Trigonal Y2CrN from first principles

Y2CrN was built from Y2InN (R-3m) by replacing In by Cr.

The geometry is from r2SCAN (our DFT code, 500 eV cutoff) under symmetry constraints. Values from the hybrid HSE06 (our DFT code) and PBEsol (our DFT code) follow a separate relaxation.

Computing times, on virtual CPUs of a shared AMD EPYC server
Method | k-points | One run
r2SCAN (our DFT code) | 13×13×5 | 2.7 min on 1 CPU
r2SCAN (VASP) | 13×13×5 | not given
PBEsol (our DFT code) | 13×13×5 | 68 s on 1 CPU
rSCAN (VASP) | 13×13×5 | not given
MS-B86bl (VASP) | 13×13×5 | not given
HSE06 (our DFT code) | 11×11×4 | 1.9 min on 6 CPUs
HSE12s (our DFT code) | 11×11×4 | 1.8 min on 6 CPUs
PBEsol+DMFT (w2dynamics) | 12×12×12 | not given
One run is the wall time to compute the 4-atom cell from scratch, at fixed geometry with those k-points, plus any analysis of its bands, orbitals and charges, which differs between methods. DMFT's k-points and times are for primitive cells, which can have fewer atoms, and one run covers its bands and all the iterations of its loop.

r2SCAN tends to overstate a metal's moments. HSE06 tends to make a metal's bands too wide and its moments too large, so a GGA is often nearer to measurement. The spins were started parallel, and another order may lie lower.

data_Y2CrN
_symmetry_space_group_name_H-M 'R-3m'
_symmetry_Int_Tables_number 166
_cell_length_a 3.449
_cell_length_b 3.449
_cell_length_c 23.81
_cell_angle_alpha 90
_cell_angle_beta 90
_cell_angle_gamma 120
loop_
_atom_site_label
_atom_site_fract_x
_atom_site_fract_y
_atom_site_fract_z
N1 0 0 0.5
Y1 0 0 0.2241
Cr1 0 0 0

At 0 K, r2SCAN finds no imaginary vibration at the zone centre, though the machine-learned potential SevenNet-l3i5 finds it unstable, with imaginary vibration in a supercell of 64 atoms (down to 104i cm⁻¹).

Formation energy (eV/atom): r2SCAN gives −0.666, HSE06 gives −0.680, PBEsol gives −0.426
Spin moment per atom (μB): r2SCAN gives 0.75, HSE06 gives 0.81, PBEsol gives 0.81
Volume per atom (Å³): r2SCAN gives 20.45, HSE06 gives 20.85, PBEsol gives 18.78
Bulk modulus (GPa): HSE06 gives 66, PBEsol gives 56

It has no band gap in r2SCAN. It has none in HSE06 or HSE12s either. Dynamical mean-field theory (PBEsol+DMFT in w2dynamics; U = 5.7 eV and J = 0.7 eV on Cr d; a static U of 6 eV on N p) describes the paramagnet at 600 K. Such results depend on U and J, and some true Mott insulators stay metals. The paramagnet is a metal whose carriers scatter off the localised d electrons of Cr, so no mass enhancement is given. It has unscreened d moments of up to 4.7 μB.